Relaxed structures: CdZnTi2O6

In CdZnTi2O6, one Zn atom in 4 was replaced by Cu or Ga. All runs used one cell of 40 atoms, in which the atoms and the lattice relaxed.

Cu substituting for Zn in CdZnTi2O6 (R3), 1 in 4, spin-polarized, relaxed in PBEsol (VASP):
{"group": "R3", "cell": {"a": 10.319, "c": 14.244}, "sites": [["Cd", "3a", 0, 0, 0.6338], ["Cd", "9b", 0.1667, 0.3339, 0.968], ["Cu", "3a", 0, 0, 0.3541], ["O", "9b", 0.008, 0.2023, 0.5786], ["O", "9b", 0.0086, 0.7016, 0.578], ["O", "9b", 0.0125, 0.3396, 0.0916], ["O", "9b", 0.0129, 0.8406, 0.0912], ["O", "9b", 0.0274, 0.1582, 0.2456], ["O", "9b", 0.1618, 0.1539, 0.7574], ["O", "9b", 0.162, 0.6728, 0.0921], ["O", "9b", 0.1748, 0.0347, 0.9112], ["Ti", "3a", 0, 0, 0.1465], ["Ti", "3a", 0, 0, 0.8506], ["Ti", "9b", 0.0007, 0.5004, 0.1465], ["Ti", "9b", 0.1668, 0.8324, 0.1837], ["Zn", "9b", 0.0002, 0.5001, 0.3609]]}

Ga substituting for Zn in CdZnTi2O6 (R3), 1 in 4, spin-polarized, relaxed in PBEsol (VASP):
{"group": "R3", "cell": {"a": 10.328, "c": 14.217}, "sites": [["Cd", "3a", 0, 0, 0.6324], ["Cd", "9b", 0.0031, 0.5023, 0.6337], ["Ga", "3a", 0, 0, 0.3577], ["O", "9b", 0.0073, 0.7018, 0.5767], ["O", "9b", 0.0089, 0.2036, 0.5793], ["O", "9b", 0.0132, 0.8404, 0.0916], ["O", "9b", 0.0134, 0.3397, 0.0915], ["O", "9b", 0.0272, 0.1554, 0.2492], ["O", "9b", 0.1621, 0.1541, 0.7565], ["O", "9b", 0.1682, 0.6725, 0.0896], ["O", "9b", 0.175, 0.0365, 0.911], ["Ti", "3a", 0, 0, 0.1461], ["Ti", "3a", 0, 0, 0.8486], ["Ti", "9b", 0.0008, 0.4986, 0.851], ["Ti", "9b", 0.1668, 0.8331, 0.4805], ["Zn", "9b", 0.0003, 0.4995, 0.3611]]}
